Relaxed structures: CaCu2O2

Shear strain was applied to CaCu2O2 between [110] and [001]. The strain is the decrease of the right angle between them, in hundredths of a radian. Indices refer to the conventional cell of the ordered crystal (I41/amd). Only the atoms relaxed in the strained cells.

CaCu2O2 (I41/amd), relaxed in PBE (Quantum ESPRESSO):
{"group": "I4_1/amd", "origin": 2, "cell": {"a": 5.338, "c": 9.504}, "sites": [["Ca", "4b", 0, 0.25, 0.375], ["Cu", "8c", 0, 0, 0], ["O", "8e", 0, 0.25, 0.1361]]}

CaCu2O2 (I41/amd), +1.5% shear strain between [110] and [001], relaxed in PBE (Quantum ESPRESSO):
{"group": "C2/c", "cell": {"a": 7.549, "b": 7.549, "c": 6.024, "beta": 127.93}, "sites": [["Ca", "4e", 0, 0.38, 0.25], ["Cu", "4a", 0, 0, 0], ["Cu", "4c", 0.25, 0.25, 0], ["O", "8f", 0.2325, 0.3839, 0.7284]]}
